Relaxed structures: Fe2CoPd

In Fe2CoPd, every Fe atom was replaced by Cr, Mn, Ni or Ru. Each began in the structure of Fe2CoPd, and the atoms and the lattice relaxed within its symmetry.

Ru2CoPd (P4/mmm), held on the lattice of Fe2CoPd, spin-polarized, relaxed in PBE (GPAW):
{"group": "P4/mmm", "cell": {"a": 2.749, "c": 6.762}, "sites": [["Co", "1c", 0.5, 0.5, 0], ["Pd", "1d", 0.5, 0.5, 0.5], ["Ru", "2g", 0, 0, 0.2271]]}
